Relaxed structures: GaAlNSb

In GaAlNSb, every Sb atom was replaced by P or As. Each began in the structure of GaAlNSb, and the atoms and the lattice relaxed within its symmetry.

GaAlNSb (R3m), unstable to distortion according to a learned potential, relaxed in r2SCAN+rVV10 (VASP):
{"group": "R3m", "cell": {"a": 3.136, "c": 26.076}, "sites": [["Al", "3a", 0, 0, 0.9479], ["Ga", "3a", 0, 0, 0.515], ["N", "3a", 0, 0, 0.8754], ["Sb", "3a", 0, 0, 0.4117]]}

GaAlNP (R3m), relaxed in r2SCAN+rVV10 (VASP):
{"group": "R3m", "cell": {"a": 3.508, "c": 17.35}, "sites": [["Al", "3a", 0, 0, 0.9856], ["Ga", "3a", 0, 0, 0.5103], ["N", "3a", 0, 0, 0.8776], ["P", "3a", 0, 0, 0.3765]]}

GaAlNP (R3m), relaxed in rev-vdW-DF2 (VASP):
{"group": "R3m", "cell": {"a": 3.533, "c": 17.474}, "sites": [["Al", "3a", 0, 0, 0.0144], ["Ga", "3a", 0, 0, 0.4896], ["N", "3a", 0, 0, 0.1224], ["P", "3a", 0, 0, 0.6236]]}

GaAlNAs (R3m), unstable to distortion according to a learned potential, relaxed in r2SCAN+rVV10 (VASP):
{"group": "R3m", "cell": {"a": 3.027, "c": 25.257}, "sites": [["Al", "3a", 0, 0, 0.9494], ["As", "3a", 0, 0, 0.4138], ["Ga", "3a", 0, 0, 0.5114], ["N", "3a", 0, 0, 0.8754]]}

GaAlNAs (R3m), unstable to distortion according to a learned potential, relaxed in rev-vdW-DF2 (VASP):
{"group": "R3m", "cell": {"a": 3.052, "c": 24.881}, "sites": [["Al", "3a", 0, 0, 0.9517], ["As", "3a", 0, 0, 0.411], ["Ga", "3a", 0, 0, 0.5115], ["N", "3a", 0, 0, 0.8758]]}

GaAlNAs (R3m), held on the lattice of GaAlNSb, relaxed in r2SCAN+rVV10 (VASP):
{"group": "R3m", "cell": {"a": 3.136, "c": 26.079}, "sites": [["Al", "3a", 0, 0, 0.9459], ["As", "3a", 0, 0, 0.4175], ["Ga", "3a", 0, 0, 0.5125], ["N", "3a", 0, 0, 0.874]]}

GaAlNAs (R3m), held on the lattice of GaAlNSb, relaxed in rev-vdW-DF2 (VASP):
{"group": "R3m", "cell": {"a": 3.161, "c": 25.751}, "sites": [["Al", "3a", 0, 0, 0.948], ["As", "3a", 0, 0, 0.4151], ["Ga", "3a", 0, 0, 0.5125], ["N", "3a", 0, 0, 0.8745]]}
